Crystal record: Mo3Te (Fm-3m)

This crystal was built from Pd3Te (I4/mmm) by replacing Pd by Mo.

LDA: plane-wave DFT (GPAW), gave the structure
PET-OMat-S: machine-learned potential, relaxed for itself
r2SCAN: meta-GGA DFT (VASP), at the LDA geometry
PW91: plane-wave DFT (VASP), relaxed for itself

Computing times, on virtual CPUs of a shared server
Method | k-points | One run
LDA (GPAW) | 11×11×11 | 46 s on 2 CPUs
PW91 (VASP) | 11×11×11 | not given
r2SCAN (VASP) | 11×11×11 | not given
PET-OMat-S | n/a | under 1 s on 1 CPU
One run is the wall time to compute the 4-atom cell from scratch, at fixed geometry with those k-points, plus any analysis of its bands, orbitals and charges, which differs between methods.

A machine-learned potential finds that this structure, once disturbed, distorts and gains at least 65 meV per atom. The density of states is a broadened average over interpolated bands, and can be 20% or more from the value at the Fermi level itself. The Fermi velocity is from interpolated bands, which at times puts it 10 to 20% too low.

The crystal is cubic (Fm-3m). Its primitive cell in extended XYZ format, in Å:
4
Lattice="-2.2418 2.2418 3.1704 2.2418 -2.2418 3.1704 2.2418 2.2418 -3.1704" pbc="T T T"
Mo 0 2.242 1.585
Mo 2.242 0 1.585
Mo 0 0 3.17
Te 0 0 0

At 0 K, PET-OMat-S finds it unstable, with imaginary vibration at the zone centre (down to 73i cm⁻¹). In LDA it is unstable against its elements.

Property | Method and value
Formation energy (eV/atom) | LDA gives 0.405, PET-OMat-S gives 0.477, PW91 gives 0.480
Volume per atom (Å³) | LDA gives 15.93, PET-OMat-S gives 16.88, PW91 gives 16.97
Bulk modulus (GPa) | PET-OMat-S gives 176
Density of states at E_F (states/eV per atom) | LDA gives 1.35, r2SCAN gives 1.23, PW91 gives 1.43
Mean Fermi velocity (10⁵ m/s) | LDA gives 2.7, r2SCAN gives 2.8, PW91 gives 2.5

It has no band gap in LDA, and the states at the Fermi level are mainly Mo d. In Quantum ESPRESSO, LDA gives a formation energy of 0.462 eV/atom. With 15×15×15 k-points in place of 11×11×11, LDA gives a mean Fermi velocity of 3.0 × 10⁵ m/s.